Relaxed structures: Pb2SnSeTe2

Films of Pb2SnSeTe2 with (10-10) faces were cut to different thicknesses. Each has the bulk's composition, and bare surfaces. Indices refer to the conventional cell of the ordered crystal (P-3m1). The in-plane lattice was held at the bulk's, and all atoms relaxed.

The (10-10) surface of Pb2SnSeTe2 (P-3m1), 3.9 Å film, relaxed in PBE:
6
Lattice="4.5237 0 0 0 11.0988 0 0 0 15.6124" pbc="T T F"
Pb 0 9.541 6.734
Te 0 3.619 6.852
Se 2.262 0 7.806
Sn 2.262 5.549 7.806
Te 0 7.48 8.76
Pb 0 1.558 8.878

The (10-10) surface of Pb2SnSeTe2 (P-3m1), 7.8 Å film, relaxed in PBE:
12
Lattice="4.5237 0 0 0 11.0988 0 0 0 19.531" pbc="T T F"
Te 0 3.726 6.129
Pb 0 9.131 7.132
Sn 2.262 5.264 7.251
Se 2.262 10.666 7.972
Pb 0 1.989 8.816
Te 0 7.234 9.552
Te 2.262 3.864 9.979
Pb 2.262 9.11 10.716
Se 0 0.433 11.559
Sn 0 5.835 12.28
Pb 2.262 1.968 12.4
Te 2.262 7.373 13.402

The (10-10) surface of Pb2SnSeTe2 (P-3m1), 11.8 Å film, relaxed in PBE:
18
Lattice="4.5237 0 0 0 11.0988 0 0 0 23.4496" pbc="T T F"
Te 0 3.464 6.435
Pb 0 9.369 6.932
Sn 2.262 5.099 7.519
Se 2.262 10.939 7.838
Pb 0 1.83 9.064
Te 0 7.391 9.19
Te 2.262 3.778 10.294
Pb 2.262 9.375 10.467
Se 0 0 11.725
Sn 0 5.549 11.725
Pb 2.262 1.724 12.983
Te 2.262 7.321 13.156
Te 0 3.708 14.259
Pb 0 9.269 14.386
Se 2.262 0.16 15.612
Sn 2.262 6 15.931
Pb 0 1.73 16.518
Te 0 7.635 17.015

The (10-10) surface of Pb2SnSeTe2 (P-3m1), 15.7 Å film, relaxed in PBE:
24
Lattice="4.5237 0 0 0 11.0988 0 0 0 27.3683" pbc="T T F"
Te 0 3.445 6.416
Pb 0 9.485 6.866
Sn 2.262 5.053 7.562
Se 2.262 10.992 7.835
Pb 0 1.913 9.069
Te 0 7.399 9.073
Te 2.262 3.764 10.34
Pb 2.262 9.247 10.362
Sn 0 5.685 11.798
Se 0 11.071 11.787
Pb 2.262 1.574 12.987
Te 2.262 7.378 13.104
Te 0 3.721 14.264
Pb 0 9.524 14.381
Se 2.262 0.028 15.581
Sn 2.262 5.414 15.57
Pb 0 1.852 17.006
Te 0 7.335 17.029
Te 2.262 3.7 18.295
Pb 2.262 9.186 18.299
Se 0 0.107 19.533
Sn 0 6.046 19.806
Pb 2.262 1.613 20.502
Te 2.262 7.654 20.952
